Relaxed structures: GaAlP2

Biaxial strain was applied to GaAlP2 in the (001) plane. Positive strain is tensile. The atoms and the rest of the lattice relaxed, so that the only stress is the imposed one.

GaAlP2 (I-42d), -1.5% biaxial strain in the (001) plane, relaxed in r2SCAN (VASP):
{"group": "I-42d", "cell": {"a": 5.379, "c": 11.076}, "sites": [["Al", "4b", 0, 0, 0.5], ["Ga", "4a", 0, 0, 0], ["P", "8d", 0.2499, 0.75, 0.625]]}

GaAlP2 (I-42d), -1.5% biaxial strain in the (001) plane, relaxed in PBEsol (Quantum ESPRESSO):
{"group": "I-42d", "cell": {"a": 5.37, "c": 11.065}, "sites": [["Al", "4b", 0, 0, 0.5], ["Ga", "4a", 0, 0, 0], ["P", "8d", 0.2494, 0.75, 0.125]]}

GaAlP2 (I-42d), +1.5% biaxial strain in the (001) plane, relaxed in r2SCAN (VASP):
{"group": "I-42d", "cell": {"a": 5.543, "c": 10.775}, "sites": [["Al", "4b", 0, 0, 0.5], ["Ga", "4a", 0, 0, 0], ["P", "8d", 0.2499, 0.75, 0.125]]}

GaAlP2 (I-42d), +1.5% biaxial strain in the (001) plane, relaxed in PBEsol (Quantum ESPRESSO):
{"group": "I-42d", "cell": {"a": 5.534, "c": 10.748}, "sites": [["Al", "4b", 0, 0, 0.5], ["Ga", "4a", 0, 0, 0], ["P", "8d", 0.2492, 0.75, 0.125]]}

GaAlP2 (I-42d), +3% biaxial strain in the (001) plane, relaxed in r2SCAN (VASP):
{"group": "I-42d", "cell": {"a": 5.625, "c": 10.617}, "sites": [["Al", "4b", 0, 0, 0.5], ["Ga", "4a", 0, 0, 0], ["P", "8d", 0.2499, 0.75, 0.125]]}

GaAlP2 (I-42d), +3% biaxial strain in the (001) plane, relaxed in PBEsol (Quantum ESPRESSO):
{"group": "I-42d", "cell": {"a": 5.616, "c": 10.582}, "sites": [["Al", "4b", 0, 0, 0.5], ["Ga", "4a", 0, 0, 0], ["P", "8d", 0.2491, 0.75, 0.125]]}

GaAlP2 (I-42d), +3% biaxial strain in the (001) plane, other dimensions held, relaxed in r2SCAN (VASP):
{"group": "I-42d", "cell": {"a": 5.625, "c": 10.928}, "sites": [["Al", "4b", 0, 0, 0.5], ["Ga", "4a", 0, 0, 0], ["P", "8d", 0.2497, 0.75, 0.625]]}

GaAlP2 (I-42d), +3% biaxial strain in the (001) plane, other dimensions held, relaxed in PBEsol (Quantum ESPRESSO):
{"group": "I-42d", "cell": {"a": 5.616, "c": 10.908}, "sites": [["Al", "4b", 0, 0, 0.5], ["Ga", "4a", 0, 0, 0], ["P", "8d", 0.2494, 0.75, 0.125]]}
